Relaxed structures: Ca2PbO4

Films of Ca2PbO4 with (010) faces were cut to different thicknesses. Each has the bulk's composition, and bare surfaces. The in-plane lattice was held at the bulk's, and all atoms relaxed.

The (010) surface of Ca2PbO4 (Pbam), 5.0 Å film, relaxed in PBE:
7
Lattice="3.4193 0 0 0 5.8839 0 0 0 16.9905" pbc="T T F"
O 0 4.761 6.651
Ca 1.71 3.471 6.89
O 1.71 1.434 7.932
Pb 0 0 8.495
O 1.71 4.45 9.058
Ca 1.71 2.413 10.101
O 0 1.123 10.34

The (010) surface of Ca2PbO4 (Pbam), 9.9 Å film, relaxed in PBE:
14
Lattice="3.4193 0 0 0 5.8839 0 0 0 21.951" pbc="T T F"
O 0 4.765 6.621
Ca 1.71 3.485 6.981
O 1.71 1.471 8.012
Pb 0 0.037 8.424
O 1.71 4.52 9.092
O 0 0.857 10.423
Ca 1.71 2.516 10.401
O 0 3.798 11.528
Ca 1.71 5.458 11.55
O 1.71 1.578 12.859
Pb 0 2.979 13.527
O 1.71 4.413 13.939
Ca 1.71 0.543 14.97
O 0 1.823 15.33

The (010) surface of Ca2PbO4 (Pbam), 14.9 Å film, relaxed in PBE:
21
Lattice="3.4193 0 0 0 5.8839 0 0 0 26.9115" pbc="T T F"
O 0 4.781 6.619
Ca 1.71 3.498 6.963
O 1.71 1.488 8.025
Pb 0 0.04 8.438
O 1.71 4.528 9.074
O 0 0.857 10.445
Ca 1.71 2.524 10.353
O 0 3.791 11.481
Ca 1.71 5.469 11.614
O 1.71 1.531 12.947
Pb 0 2.942 13.456
O 1.71 4.353 13.964
Ca 1.71 0.415 15.297
O 0 2.092 15.43
O 0 5.027 16.466
Ca 1.71 3.36 16.558
O 1.71 1.356 17.837
Pb 0 5.844 18.473
O 1.71 4.395 18.886
Ca 1.71 2.386 19.948
O 0 1.103 20.292

The (010) surface of Ca2PbO4 (Pbam), 19.8 Å film, relaxed in PBE:
28
Lattice="3.4193 0 0 0 5.8839 0 0 0 31.8719" pbc="T T F"
O 0 4.774 6.62
Ca 1.71 3.49 6.964
O 1.71 1.481 8.026
Pb 0 0.032 8.438
O 1.71 4.521 9.075
O 0 0.847 10.446
Ca 1.71 2.516 10.356
O 0 3.776 11.48
Ca 1.71 5.458 11.608
O 1.71 1.523 12.964
Pb 0 2.948 13.467
O 1.71 4.362 13.93
Ca 1.71 0.415 15.244
O 0 2.103 15.451
O 0 5.045 16.421
Ca 1.71 3.357 16.628
O 1.71 1.42 17.942
Pb 0 0.006 18.405
O 1.71 4.465 18.908
Ca 1.71 2.516 20.264
O 0 0.834 20.391
O 0 3.789 21.426
Ca 1.71 5.458 21.516
O 1.71 1.579 22.797
Pb 0 2.974 23.434
O 1.71 4.423 23.846
Ca 1.71 0.548 24.908
O 0 1.832 25.252
